Crystal record: Pd7InSb2 (I4/mmm)

The starting structure is a calculated one from the Alexandria database (agm005871726).

How was it computed?
r2SCAN: meta-GGA DFT (our DFT code), gave the structure
HSE06: hybrid DFT (our DFT code), at the r2SCAN geometry
PBEsol: plane-wave DFT (our DFT code), relaxed for itself

Computing times, on virtual CPUs of a shared AMD EPYC server
Method | k-points | One run
r2SCAN (our DFT code) | 8×8×8 | 2 min on 1 CPU
r2SCAN (VASP) | 8×8×8 | not given
PBEsol (our DFT code) | 8×8×8 | 73 s on 1 CPU
HSE06 (our DFT code) | 8×8×8 | 78 s on 16 CPUs
One run is the wall time to compute the 10-atom cell from scratch, at fixed geometry with those k-points, plus any analysis of its bands, orbitals and charges, which differs between methods.

HSE06 tends to make a metal's bands too wide and its moments too large, so a GGA is often nearer to measurement. The density of states is a broadened average over interpolated bands, and can be 20% or more from the value at the Fermi level itself.

What does the calculation predict?
Property | Method and value
Formation energy (eV/atom) | r2SCAN gives −0.465, PBEsol gives −0.437
Volume per atom (Å³) | r2SCAN gives 17.91, PBEsol gives 17.52
Bulk modulus (GPa) | PBEsol gives 152
Density of states at E_F (states/eV per atom) | r2SCAN gives 0.32, HSE06 gives 0.24, PBEsol gives 0.31
Shear modulus (GPa) | PBEsol gives 47
Debye temperature from elasticity (K) | PBEsol gives 273

It has no band gap in r2SCAN. It has none in HSE06 either.

What is known of its stability?
At 0 K, PBEsol finds no imaginary vibration at the zone centre, though the machine-learned potential PET-MAD-S 1.6 finds a vibration that is very soft or unstable.

Where are the atoms?
The crystal is tetragonal (I4/mmm). Its primitive cell in POSCAR format:
Pd7InSb2
1.0
0 -4.0391 0
-4.0391 0 0
2.0196 -2.0196 -10.9798
Pd In Sb
7 1 2
Direct
0 0 0
0.75 0.75 0.5
0.25 0.25 0.5
0.5905 0.9095 0.8191
0.4095 0.0905 0.1809
0.0905 0.4095 0.8191
0.9095 0.5905 0.1809
0.5 0.5 0
0.1684 0.8316 0.6632
0.8316 0.1684 0.3368